Relaxed structures from a DFT study of interstitial W in Ga2O3 (R-3c)

They can include metastable forms and reference structures, such as a clean host or a free molecule. Learned potentials proposed many of the starting structures, and made any amorphous part.

A periodic cell (Ga76O114W, charge +2, atomic moments summing to 1.9 μB), relaxed in r2SCAN:
191
Lattice="7.4783 10.0743 4.4812 12.4638 -1.4392 -4.4812 -4.9855 11.5135 -4.4812" pbc="T T T"
O 8.239 8.492 -7.841
O 5.746 10.142 -7.839
O 8.497 11.473 -7.846
Ga 7.486 10.062 -7.01
Ga 7.466 7.197 -6.435
Ga 4.977 11.455 -6.432
Ga 9.977 11.52 -6.439
O 11.47 5.804 -5.672
O 6.474 5.772 -5.608
O 4.223 7.064 -5.592
O 9.211 7.076 -5.606
O 1.738 8.763 -5.606
O 6.722 8.764 -5.598
O 11.705 8.78 -5.615
O 3.999 10.051 -5.592
O 8.982 10.085 -5.611
O 1.736 11.378 -5.604
O 6.715 11.397 -5.614
O 11.706 11.387 -5.625
O 9.22 13.081 -5.604
O 11.482 14.393 -5.605
O 9.235 15.707 -5.592
O 9.174 4.386 -5.538
O 4.25 12.98 -5.452
O 6.575 14.456 -5.451
Ga 7.333 4.307 -4.801
Ga 12.527 4.448 -4.801
Ga 0.003 8.65 -4.792
Ga 4.985 8.627 -4.764
Ga 9.974 8.682 -4.788
Ga 12.453 12.951 -4.792
Ga 9.975 17.275 -4.768
Ga 2.46 12.931 -4.747
Ga 7.512 12.927 -4.747
W 9.971 2.876 -4.263
Ga 12.603 1.408 -4.191
Ga 4.939 5.783 -4.179
Ga 9.928 5.891 -4.189
Ga -2.494 10.09 -4.207
Ga 2.494 10.066 -4.183
Ga 7.469 10.058 -4.187
Ga 12.455 10.067 -4.206
Ga 9.975 14.396 -4.182
Ga 12.46 18.655 -4.179
Ga 4.987 14.389 -3.865
O 10.837 1.153 -3.477
O 8.045 2.987 -3.477
O 11.03 4.489 -3.477
O 5.911 4.342 -3.358
O 3.22 5.63 -3.358
O 13.269 5.66 -3.357
O 0.759 7.335 -3.368
O 5.733 7.326 -3.357
O 10.744 7.377 -3.366
O 3.474 8.634 -3.351
O 8.457 8.624 -3.373
O 13.455 8.646 -3.359
O -1.503 8.67 -3.393
O 5.738 9.936 -3.362
O 0.759 9.953 -3.367
O 10.721 9.953 -3.382
O -1.723 11.643 -3.38
O 8.225 11.629 -3.364
O 13.187 11.634 -3.394
O 10.942 12.949 -3.367
O 0.977 12.963 -3.362
O -1.742 14.268 -3.374
O 13.209 14.261 -3.369
O 10.726 15.96 -3.352
O 13.456 17.245 -3.358
O 8.463 17.268 -3.363
O 10.727 18.568 -3.357
O 8.471 -0.011 -3.341
O 13.22 3.021 -3.341
O 8.222 5.617 -3.34
O 3.226 11.631 -3.335
O 5.979 12.921 -3.301
O 8.254 14.243 -3.337
O 3.22 14.261 -3.301
O 15.73 15.935 -3.337
O 5.759 15.984 -3.303
Ga -2.461 7.262 -2.565
Ga 9.965 11.504 -2.552
Ga 14.883 11.508 -2.566
Ga 4.968 2.878 -2.53
Ga 14.969 2.882 -2.527
Ga 2.484 7.211 -2.532
Ga 7.468 7.202 -2.527
Ga 12.472 7.211 -2.529
Ga -0.003 11.518 -2.545
Ga 4.963 11.471 -2.528
Ga 7.521 15.827 -2.532
Ga 12.455 15.819 -2.533
Ga 2.474 15.868 -2.53
Ga 9.967 20.131 -2.528
Ga 4.992 -0.006 -1.958
Ga 9.973 2.877 -1.956
Ga 2.5 4.329 -1.953
Ga 9.963 8.633 -1.957
Ga 14.963 8.626 -1.953
Ga 0.018 8.67 -1.973
Ga 12.421 12.95 -1.974
Ga 7.435 4.346 -1.948
Ga 12.515 4.337 -1.948
Ga 4.985 8.624 -1.939
Ga 7.492 12.922 -1.923
Ga 2.462 12.951 -1.924
Ga -0.005 17.274 -1.937
Ga 5.004 17.301 -1.923
Ga 9.976 17.269 -1.942
O 14.164 12.789 -1.192
O 4.243 1.571 -1.13
O 1.524 2.876 -1.126
O 6.515 2.873 -1.131
O 4.23 4.186 -1.117
O -0.787 4.252 -1.057
O 1.762 5.898 -1.126
O 6.706 5.897 -1.11
O 11.696 5.872 -1.131
O 16.697 5.882 -1.11
O 4.006 7.199 -1.11
O 8.989 7.196 -1.123
O 13.975 7.196 -1.119
O 1.738 8.513 -1.12
O 6.721 8.501 -1.123
O 11.703 8.493 -1.129
O 16.692 8.477 -1.126
O 4.226 10.2 -1.111
O 9.213 10.198 -1.146
O 14.193 10.196 -1.125
O 1.507 11.512 -1.114
O 6.493 11.498 -1.111
O 11.47 11.502 -1.136
O 16.541 11.507 -1.056
O 4.22 12.811 -1.135
O 9.218 12.816 -1.116
O 1.73 14.533 -1.113
O 6.736 14.516 -1.136
O 11.699 14.519 -1.122
O 4.002 15.847 -1.135
O 8.992 15.826 -1.112
O 1.739 17.146 -1.11
O 6.737 17.143 -1.112
O 4.232 18.848 -1.115
O 6.503 20.152 -1.145
O 9.118 4.217 -0.97
Ga 4.985 14.393 -0.46
Ga 2.532 1.415 -0.306
Ga 4.979 5.757 -0.281
Ga 9.972 5.792 -0.266
Ga 17.532 9.953 -0.319
Ga 2.485 10.077 -0.293
Ga 7.489 10.061 -0.309
Ga 12.423 10.055 -0.306
Ga 9.971 14.382 -0.295
Ga 2.502 18.718 -0.294
Ga 4.981 2.89 0.295
Ga 2.54 7.22 0.304
Ga 7.471 7.193 0.298
Ga 12.477 7.193 0.294
Ga 14.862 11.405 0.292
Ga 4.99 11.487 0.288
Ga 9.983 11.51 0.271
Ga 2.47 15.844 0.287
Ga 7.498 15.846 0.287
O 5.739 4.45 1.121
O 3.481 5.761 1.126
O 8.463 5.781 1.146
O 5.742 7.063 1.131
O 10.74 7.063 1.119
O 3.265 8.787 1.123
O 8.242 8.756 1.113
O 13.228 8.765 1.107
O 5.974 10.065 1.114
O 10.946 10.064 1.099
O 3.264 11.412 1.145
O 8.261 11.358 1.088
O 13.167 11.371 1.117
O 5.787 13.076 1.067
O 10.712 13.086 1.121
O 3.446 14.357 1.067
O 8.428 14.391 1.144
O 5.724 15.742 1.068
Ga 5.002 8.634 1.948
Ga 9.98 8.638 1.932
Ga 7.522 12.893 1.915
Ga 4.985 14.39 2.191
Ga 7.501 10.04 2.509
O 9.23 9.941 3.347
O 6.771 11.629 3.29
O 6.503 8.63 3.36

A periodic cell (Ga76O114W, charge +6), relaxed in r2SCAN:
191
Lattice="7.4783 10.0743 4.4812 12.4638 -1.4392 -4.4812 -4.9855 11.5135 -4.4812" pbc="T T T"
O 8.245 8.488 -7.811
O 5.751 10.225 -7.84
O 8.481 11.461 -7.828
Ga 7.483 10.048 -6.983
Ga 7.45 7.212 -6.417
Ga 4.98 11.471 -6.415
Ga 9.993 11.504 -6.412
O 9.247 4.512 -5.603
O 6.512 5.764 -5.589
O 4.238 7.056 -5.558
O 9.264 7.081 -5.626
O 1.706 8.7 -5.594
O 6.729 8.761 -5.579
O 11.711 8.773 -5.587
O 3.986 10.048 -5.61
O 8.991 10.09 -5.577
O 1.722 11.358 -5.593
O 6.715 11.358 -5.603
O 11.723 11.386 -5.593
O 4.226 13.046 -5.579
O 9.241 13.088 -5.598
O 6.494 14.331 -5.602
O 11.516 14.409 -5.578
O 9.27 15.731 -5.601
O 11.707 5.672 -5.461
Ga 7.479 15.828 -5.141
Ga 7.455 4.314 -4.766
Ga 4.997 8.637 -4.765
Ga -0.022 8.711 -4.806
Ga 9.984 8.686 -4.758
Ga 2.467 12.937 -4.772
Ga 7.501 12.873 -4.797
Ga 12.489 12.941 -4.769
Ga 10.03 17.331 -4.797
Ga 12.447 1.244 -4.195
Ga 4.995 5.76 -4.166
Ga 9.808 5.872 -4.196
Ga -2.5 10.085 -4.17
Ga 2.504 10.092 -4.205
Ga 7.482 10.058 -4.163
Ga 12.474 10.081 -4.177
Ga 12.476 18.724 -4.165
W 12.462 4.319 -4.07
Ga 4.953 14.324 -4.146
Ga 10.046 14.4 -4.146
O 8.213 14.371 -3.51
O 5.843 15.925 -3.509
O 8.377 17.201 -3.507
O 10.743 1.35 -3.372
O 8.242 3.017 -3.366
O 10.754 7.292 -3.372
O 8.471 8.618 -3.358
O 13.448 8.623 -3.365
O 3.491 8.674 -3.371
O 0.768 9.893 -3.354
O 3.245 11.644 -3.361
O 13.226 11.648 -3.36
O 8.241 11.666 -3.354
O 0.98 12.944 -3.361
O -1.751 14.267 -3.364
O 13.221 14.262 -3.358
O 15.671 15.961 -3.372
O 10.705 18.576 -3.355
O 8.461 0.011 -3.345
O 13.218 2.876 -3.299
O 5.95 4.312 -3.349
O 10.835 4.387 -3.299
O 3.191 5.596 -3.319
O 8.177 5.636 -3.347
O 13.336 5.694 -3.3
O 0.777 7.15 -3.276
O 5.718 7.328 -3.328
O -1.456 8.606 -3.32
O 5.754 9.942 -3.345
O 10.735 9.938 -3.346
O -1.723 11.635 -3.35
O 5.982 12.925 -3.338
O 10.959 12.957 -3.34
O 3.247 14.254 -3.341
O 10.742 15.99 -3.337
O 13.442 17.285 -3.347
Ga -2.597 7.261 -2.596
Ga 2.598 7.257 -2.597
Ga 4.99 2.869 -2.533
Ga 7.45 7.207 -2.502
Ga 0.007 11.523 -2.534
Ga 4.967 11.49 -2.527
Ga 9.986 11.518 -2.536
Ga 14.942 11.514 -2.533
Ga 2.488 15.817 -2.537
Ga 7.476 15.833 -2.526
Ga 12.492 15.833 -2.525
Ga 9.96 20.16 -2.538
Ga 9.904 2.808 -2.441
Ga 15.048 2.861 -2.44
Ga 12.437 7.288 -2.441
Ga -0.002 5.757 -2.167
Ga 2.483 12.938 -1.951
Ga 7.45 12.888 -1.952
Ga 4.943 17.326 -1.956
Ga 10.038 17.282 -1.952
Ga 4.974 0.017 -1.948
Ga 2.546 4.243 -1.911
Ga 7.455 4.307 -1.932
Ga 0.038 8.72 -1.915
Ga 5.011 8.655 -1.932
Ga 9.938 8.661 -1.931
Ga 14.957 8.659 -1.932
Ga 17.353 12.942 -1.914
Ga 12.481 12.956 -1.947
Ga 0.04 17.287 -1.934
O 6.68 14.511 -1.18
O 9.018 15.803 -1.179
O 6.732 17.183 -1.179
O 4.215 1.585 -1.126
O 1.44 2.875 -1.121
O 6.491 2.866 -1.112
O 4.234 4.183 -1.104
O 9.205 4.163 -1.118
O 6.732 5.88 -1.096
O 11.659 5.918 -1.119
O 16.721 5.895 -1.122
O 3.991 7.15 -1.145
O 8.971 7.216 -1.122
O 13.959 7.217 -1.117
O 1.775 8.447 -1.121
O 6.715 8.503 -1.098
O 11.678 8.527 -1.096
O 16.682 8.501 -1.096
O 4.225 10.19 -1.108
O 9.201 10.234 -1.128
O 14.191 10.215 -1.111
O 1.506 11.496 -1.128
O 6.48 11.512 -1.078
O 11.467 11.541 -1.11
O 16.459 11.513 -1.105
O 4.215 12.79 -1.107
O 14.219 12.828 -1.127
O 9.17 12.884 -1.113
O 1.765 14.524 -1.111
O 11.742 14.53 -1.104
O 4.076 15.841 -1.114
O 1.77 17.14 -1.128
O 4.235 18.855 -1.08
O 6.474 20.178 -1.106
O -0.796 4.427 -0.979
O 1.548 5.735 -0.98
Ga 2.507 1.422 -0.284
Ga 5.019 5.724 -0.277
Ga 9.893 5.778 -0.318
Ga 2.498 10.098 -0.283
Ga 7.473 10.066 -0.287
Ga 12.462 10.106 -0.287
Ga 17.401 10.063 -0.276
Ga 4.931 14.339 -0.327
Ga 10.042 14.376 -0.323
Ga 2.486 18.722 -0.286
Ga 7.475 15.832 -0.046
Ga 4.984 2.868 0.307
Ga 7.463 7.2 0.317
Ga 2.671 7.281 0.284
Ga 12.422 7.256 0.335
Ga 4.98 11.505 0.313
Ga 9.98 11.499 0.279
Ga 14.944 11.518 0.305
Ga 2.471 15.835 0.279
O 5.73 4.447 1.136
O 8.474 5.74 1.125
O 3.431 5.753 1.108
O 5.721 7.066 1.122
O 10.695 7.067 1.142
O 3.285 8.811 1.134
O 8.224 8.756 1.133
O 13.212 8.771 1.141
O 10.952 10.078 1.122
O 8.257 11.35 1.109
O 3.25 11.401 1.132
O 13.211 11.389 1.121
O 10.675 13.101 1.129
O 3.512 14.428 1.127
O 5.978 10.095 1.152
O 5.739 13.148 1.16
O 8.293 14.46 1.204
O 5.881 15.811 1.204
Ga 7.473 12.83 1.885
Ga 5.009 8.655 1.978
Ga 9.956 8.661 1.952
Ga 7.482 10.044 2.545
O 6.687 11.68 3.337
O 6.499 8.646 3.382
O 9.203 9.956 3.372

A periodic cell (Ga76O114W, charge +3, atomic moments summing to 1 μB), relaxed in r2SCAN:
191
Lattice="7.4783 10.0743 4.4812 12.4638 -1.4392 -4.4812 -4.9855 11.5135 -4.4812" pbc="T T T"
O 8.239 8.493 -7.835
O 5.742 10.169 -7.833
O 8.483 11.475 -7.842
Ga 7.484 10.06 -7.002
Ga 7.466 7.2 -6.435
Ga 4.965 11.441 -6.395
Ga 9.977 11.518 -6.432
O 11.46 5.806 -5.657
O 6.483 5.771 -5.605
O 4.227 7.058 -5.593
O 9.212 7.065 -5.608
O 1.737 8.76 -5.602
O 6.719 8.766 -5.599
O 11.702 8.778 -5.613
O 3.992 10.041 -5.587
O 8.976 10.087 -5.605
O 1.739 11.378 -5.605
O 6.711 11.406 -5.615
O 11.706 11.386 -5.619
O 9.218 13.084 -5.607
O 11.483 14.392 -5.601
O 9.247 15.706 -5.593
O 9.205 4.321 -5.51
O 4.251 12.984 -5.457
O 6.597 14.465 -5.447
Ga 7.339 4.319 -4.798
Ga 12.532 4.461 -4.794
Ga 4.985 8.617 -4.76
Ga 0.004 8.65 -4.792
Ga 9.973 8.685 -4.788
Ga 12.451 12.952 -4.788
Ga 9.982 17.278 -4.763
Ga 2.459 12.928 -4.74
Ga 7.518 12.926 -4.74
Ga 12.611 1.399 -4.188
W 9.964 2.864 -4.23
Ga 4.947 5.772 -4.178
Ga 9.934 5.913 -4.187
Ga -2.496 10.095 -4.204
Ga 2.492 10.064 -4.176
Ga 7.469 10.054 -4.179
Ga 12.45 10.068 -4.202
Ga 9.978 14.396 -4.177
Ga 12.461 18.661 -4.173
Ga 4.983 14.385 -3.813
O 10.8 1.207 -3.473
O 10.981 4.466 -3.472
O 8.122 2.927 -3.447
O 13.2 3.025 -3.354
O 5.945 4.319 -3.358
O 3.225 5.623 -3.357
O 8.222 5.587 -3.357
O 13.251 5.652 -3.352
O 0.756 7.335 -3.361
O 5.736 7.315 -3.355
O 10.747 7.38 -3.362
O 8.457 8.614 -3.376
O 13.454 8.648 -3.355
O -1.497 8.679 -3.39
O 5.738 9.931 -3.36
O 0.759 9.955 -3.364
O 10.72 9.953 -3.375
O -1.73 11.649 -3.373
O 8.227 11.627 -3.361
O 13.182 11.637 -3.383
O 0.974 12.962 -3.359
O 10.943 12.951 -3.363
O -1.753 14.269 -3.378
O 13.214 14.258 -3.357
O 13.459 17.25 -3.357
O 8.466 17.268 -3.363
O 10.73 18.572 -3.354
O 8.475 -0.01 -3.35
O 3.476 8.631 -3.349
O 3.227 11.633 -3.332
O 5.983 12.915 -3.301
O 8.256 14.241 -3.33
O 3.212 14.262 -3.299
O 15.734 15.927 -3.324
O 5.759 15.987 -3.302
O 10.727 15.962 -3.349
Ga -2.451 7.276 -2.585
Ga 14.878 11.506 -2.579
Ga 4.964 2.874 -2.523
Ga 14.967 2.881 -2.525
Ga 2.486 7.207 -2.533
Ga 7.467 7.195 -2.525
Ga 12.471 7.216 -2.522
Ga -0.006 11.519 -2.544
Ga 4.966 11.463 -2.523
Ga 9.97 11.506 -2.548
Ga 7.525 15.831 -2.528
Ga 12.456 15.822 -2.533
Ga 2.464 15.87 -2.524
Ga 9.964 20.129 -2.525
Ga 2.499 4.332 -1.952
Ga 9.96 8.635 -1.953
Ga 14.96 8.62 -1.956
Ga 0.019 8.672 -1.97
Ga 12.431 12.951 -1.968
Ga 4.988 -0.008 -1.949
Ga 9.99 2.902 -1.902
Ga 12.534 4.346 -1.927
Ga 7.422 4.355 -1.917
Ga 4.984 8.62 -1.936
Ga 2.459 12.947 -1.917
Ga 7.498 12.921 -1.919
Ga -0.008 17.274 -1.932
Ga 5 17.304 -1.917
Ga 9.978 17.269 -1.936
O 14.188 12.786 -1.165
O 4.241 1.572 -1.124
O 1.501 2.889 -1.129
O 6.519 2.868 -1.131
O 4.231 4.186 -1.121
O 1.757 5.896 -1.121
O 6.7 5.904 -1.11
O 11.689 5.868 -1.134
O 16.698 5.885 -1.11
O 4.002 7.197 -1.111
O 8.984 7.191 -1.13
O 13.973 7.193 -1.118
O 1.734 8.506 -1.113
O 6.719 8.5 -1.119
O 11.7 8.489 -1.124
O 16.685 8.475 -1.123
O 4.225 10.197 -1.104
O 9.216 10.199 -1.141
O 14.196 10.198 -1.131
O 1.505 11.511 -1.107
O 6.494 11.494 -1.11
O 11.479 11.503 -1.131
O 4.221 12.81 -1.133
O 9.22 12.816 -1.107
O 1.728 14.534 -1.11
O 6.737 14.517 -1.135
O 11.712 14.516 -1.111
O 3.999 15.846 -1.133
O 8.996 15.825 -1.105
O 1.736 17.149 -1.102
O 6.738 17.143 -1.113
O 4.23 18.85 -1.108
O 6.498 20.153 -1.14
O 9.108 4.23 -0.965
O -0.877 4.311 -1.028
O 16.581 11.531 -1.041
Ga 4.985 14.393 -0.461
Ga 2.529 1.419 -0.304
Ga 4.971 5.759 -0.277
Ga 9.97 5.799 -0.256
Ga 17.522 9.938 -0.32
Ga 12.418 10.049 -0.304
Ga 2.482 10.073 -0.294
Ga 7.49 10.057 -0.308
Ga 9.977 14.382 -0.295
Ga 2.498 18.723 -0.294
Ga 4.977 2.888 0.301
Ga 2.537 7.219 0.305
Ga 7.469 7.196 0.304
Ga 12.478 7.193 0.3
Ga 14.837 11.388 0.285
Ga 4.989 11.483 0.286
Ga 9.989 11.506 0.274
Ga 2.469 15.845 0.287
Ga 7.499 15.848 0.286
O 5.735 4.451 1.121
O 3.472 5.76 1.127
O 5.738 7.063 1.133
O 10.738 7.065 1.121
O 3.261 8.786 1.123
O 8.24 8.755 1.117
O 13.229 8.769 1.106
O 5.975 10.071 1.128
O 10.947 10.065 1.107
O 8.264 11.346 1.093
O 13.165 11.374 1.121
O 5.792 13.074 1.068
O 10.709 13.085 1.128
O 3.443 14.353 1.068
O 5.721 15.749 1.065
O 8.462 5.782 1.152
O 3.27 11.415 1.154
O 8.416 14.393 1.156
Ga 4.998 8.631 1.949
Ga 9.976 8.639 1.935
Ga 7.527 12.876 1.887
Ga 4.984 14.39 2.178
Ga 7.498 10.045 2.514
O 6.77 11.659 3.313
O 6.499 8.643 3.37
O 9.224 9.949 3.352

A periodic cell (Ga76O114W, charge +5, atomic moments summing to 0.9 μB), relaxed in r2SCAN:
191
Lattice="7.4783 10.0743 4.4812 12.4638 -1.4392 -4.4812 -4.9855 11.5135 -4.4812" pbc="T T T"
O 8.242 8.492 -7.816
O 5.749 10.219 -7.836
O 8.478 11.461 -7.834
Ga 7.483 10.053 -6.988
Ga 7.454 7.212 -6.42
Ga 4.982 11.483 -6.418
Ga 9.99 11.502 -6.417
O 9.225 4.503 -5.623
O 6.509 5.765 -5.593
O 4.239 7.058 -5.564
O 9.25 7.085 -5.621
O 1.706 8.701 -5.591
O 6.727 8.763 -5.582
O 11.707 8.783 -5.587
O 3.989 10.054 -5.607
O 8.99 10.087 -5.578
O 1.722 11.359 -5.591
O 6.716 11.359 -5.599
O 11.722 11.388 -5.595
O 4.223 13.054 -5.581
O 9.246 13.08 -5.586
O 6.488 14.326 -5.602
O 11.512 14.403 -5.581
O 9.28 15.728 -5.6
O 11.65 5.723 -5.471
Ga 7.458 4.315 -4.771
Ga 4.996 8.638 -4.766
Ga -0.025 8.707 -4.799
Ga 9.98 8.68 -4.754
Ga 2.47 12.938 -4.774
Ga 7.503 12.875 -4.792
Ga 12.489 12.943 -4.771
Ga 10.029 17.332 -4.791
Ga 12.449 1.267 -4.201
Ga 4.998 5.761 -4.169
Ga 9.83 5.859 -4.203
Ga -2.502 10.085 -4.172
Ga 2.502 10.088 -4.199
Ga 7.481 10.06 -4.165
Ga 12.472 10.084 -4.179
Ga 10.044 14.397 -4.15
Ga 12.477 18.723 -4.167
Ga 4.951 14.329 -4.15
W 12.463 4.316 -4.039
O 8.215 14.363 -3.504
O 5.835 15.929 -3.503
O 8.385 17.207 -3.501
O 10.733 1.335 -3.362
O 8.23 3.015 -3.366
O 5.951 4.312 -3.351
O 8.18 5.639 -3.353
O 10.745 7.309 -3.361
O 8.467 8.624 -3.354
O 13.452 8.635 -3.366
O 3.49 8.665 -3.374
O 0.763 9.895 -3.356
O -1.723 11.634 -3.352
O 3.245 11.643 -3.362
O 13.226 11.65 -3.361
O 0.982 12.943 -3.362
O -1.741 14.258 -3.364
O 13.223 14.262 -3.36
O 15.681 15.965 -3.375
O 8.457 0.009 -3.346
O 13.259 2.82 -3.322
O 10.771 4.379 -3.327
O 3.204 5.601 -3.328
O 13.366 5.753 -3.321
O 0.767 7.146 -3.259
O 5.723 7.328 -3.333
O -1.466 8.614 -3.331
O 5.751 9.943 -3.347
O 10.735 9.943 -3.346
O 8.241 11.664 -3.349
O 5.98 12.929 -3.339
O 10.961 12.957 -3.336
O 3.245 14.255 -3.337
O 10.742 15.987 -3.337
O 13.442 17.283 -3.349
O 10.708 18.577 -3.349
Ga 2.589 7.248 -2.581
Ga -2.583 7.257 -2.578
Ga 9.907 2.826 -2.458
Ga 4.989 2.871 -2.533
Ga 15.032 2.854 -2.457
Ga 7.455 7.205 -2.507
Ga 12.451 7.274 -2.46
Ga 0.006 11.521 -2.535
Ga 4.969 11.493 -2.528
Ga 9.986 11.517 -2.533
Ga 14.944 11.514 -2.534
Ga 2.488 15.82 -2.532
Ga 7.477 15.833 -2.532
Ga 12.49 15.832 -2.526
Ga 9.963 20.161 -2.533
Ga -0.006 5.758 -2.094
Ga 2.484 12.939 -1.951
Ga 7.452 12.896 -1.951
Ga 4.95 17.322 -1.954
Ga 4.976 0.015 -1.948
Ga 2.545 4.255 -1.904
Ga 7.457 4.312 -1.935
Ga 0.027 8.716 -1.904
Ga 5.01 8.651 -1.933
Ga 9.947 8.655 -1.933
Ga 14.959 8.657 -1.935
Ga 17.363 12.935 -1.907
Ga 12.479 12.956 -1.948
Ga 0.031 17.283 -1.937
Ga 10.033 17.279 -1.95
O 6.684 14.515 -1.174
O 9.016 15.803 -1.172
O 6.734 17.179 -1.174
O 4.219 1.581 -1.128
O 1.46 2.859 -1.141
O 6.493 2.867 -1.113
O 4.241 4.182 -1.105
O 9.197 4.165 -1.107
O 6.73 5.883 -1.097
O 11.658 5.925 -1.121
O 16.721 5.896 -1.119
O 3.998 7.16 -1.139
O 8.971 7.215 -1.119
O 13.965 7.224 -1.105
O 1.78 8.47 -1.141
O 6.717 8.504 -1.101
O 11.687 8.524 -1.1
O 16.685 8.502 -1.097
O 4.229 10.193 -1.112
O 9.205 10.231 -1.126
O 14.19 10.214 -1.113
O 1.507 11.499 -1.13
O 6.483 11.511 -1.085
O 11.467 11.541 -1.109
O 16.453 11.505 -1.105
O 4.217 12.793 -1.112
O 14.215 12.828 -1.129
O 9.173 12.884 -1.11
O 1.767 14.524 -1.109
O 11.74 14.53 -1.108
O 4.077 15.84 -1.11
O 1.765 17.14 -1.126
O 4.233 18.854 -1.087
O 6.476 20.176 -1.111
O -0.808 4.348 -0.99
O 1.612 5.759 -0.987
Ga 12.468 4.315 -0.741
Ga 2.506 1.422 -0.29
Ga 5.015 5.729 -0.273
Ga 9.895 5.776 -0.312
Ga 2.499 10.095 -0.289
Ga 7.475 10.067 -0.289
Ga 12.461 10.104 -0.29
Ga 17.408 10.064 -0.273
Ga 4.937 14.337 -0.32
Ga 10.042 14.381 -0.315
Ga 2.487 18.721 -0.287
Ga 7.478 15.832 -0.017
Ga 4.987 2.867 0.305
Ga 7.465 7.2 0.316
Ga 2.648 7.272 0.284
Ga 12.429 7.257 0.33
Ga 4.981 11.504 0.31
Ga 9.977 11.503 0.284
Ga 14.942 11.516 0.303
Ga 2.478 15.837 0.284
O 5.736 4.443 1.135
O 8.474 5.742 1.13
O 3.449 5.752 1.118
O 5.728 7.067 1.125
O 10.701 7.067 1.141
O 3.287 8.81 1.129
O 8.227 8.759 1.131
O 13.215 8.773 1.145
O 5.977 10.091 1.145
O 10.951 10.079 1.12
O 3.25 11.401 1.13
O 8.25 11.358 1.106
O 13.21 11.389 1.121
O 5.739 13.135 1.149
O 10.679 13.104 1.127
O 3.512 14.423 1.125
O 8.297 14.473 1.222
O 5.89 15.802 1.22
Ga 7.472 12.845 1.903
Ga 5.007 8.653 1.972
Ga 9.959 8.659 1.951
Ga 7.48 10.048 2.542
O 6.691 11.665 3.341
O 6.499 8.644 3.378
O 9.204 9.951 3.367
